Crystal record: Sn5C7Si4 (P3m1)

Sn5C7Si4 was modelled from Sn5Ge7Si4 (P3m1; itself made from Ge by substitution) by replacing Ge by C.

How was it computed?
We optimised the atoms and lattice with plane-wave PBEsol in GPAW, keeping the symmetry. For comparison we relaxed it with the machine-learned potential PET-OMAD-S and rSCAN (VASP).

Computing times, on virtual CPUs of a shared server
Method | k-points | One run
PBEsol (GPAW) | 10×10×1 | 3 min on 4 CPUs
rSCAN (VASP) | 10×10×1 | not given
PET-OMAD-S | n/a | under 1 s on 1 CPU
One run is the wall time to compute the 16-atom cell from scratch, at fixed geometry with those k-points, plus any analysis of its bands, orbitals and charges, which differs between methods.

An atom moved by 1.7 Å as the cell relaxed, so its bonds may not be those that it was built with. The cell's proportions changed by 54% as it relaxed. A machine-learned potential finds that this structure, once disturbed, distorts and gains at least 126 meV per atom. The density of states is a broadened average over interpolated bands, and can be 20% or more from the value at the Fermi level itself. The formation energy's elemental references include diamond-cubic C.

Where are the atoms?
The crystal is trigonal (P3m1). Its primitive cell in extended XYZ format, in Å:
16
Lattice="2.9766 0 0 -1.4883 2.5778 0 0 0 30.4163" pbc="T T T"
Si 0 0 8.048
Si 1.488 0.859 9.78
Si 0 1.719 3.679
Si 0 0 22.215
C 0 0 6.121
C 0 0 14.568
C 0 0 3.074
C 0 1.719 5.63
C 0 0 20.206
C 0 0 15.868
C 0 1.719 19.835
Sn 1.488 0.859 13.036
Sn 0 0 0.829
Sn 1.488 0.859 24.789
Sn 1.488 0.859 27.912
Sn 0 1.719 17.326

What does the calculation predict?
Property | Method and value
Formation energy (eV/atom) | PBEsol gives 0.842, PET-OMAD-S gives 0.833, rSCAN gives 0.929
Volume per atom (Å³) | PBEsol gives 14.59, PET-OMAD-S gives 14.61, rSCAN gives 15.26
Density of states within 0.4 eV of E_F (states/eV per atom) | PBEsol gives 0.28, rSCAN gives 0.24

It has no band gap in PBEsol.

What is known of its stability?
At 0 K, PET-OMAD-S finds it unstable, with imaginary vibration at the zone centre (down to 39i cm⁻¹). In PBEsol it is unstable against its elements.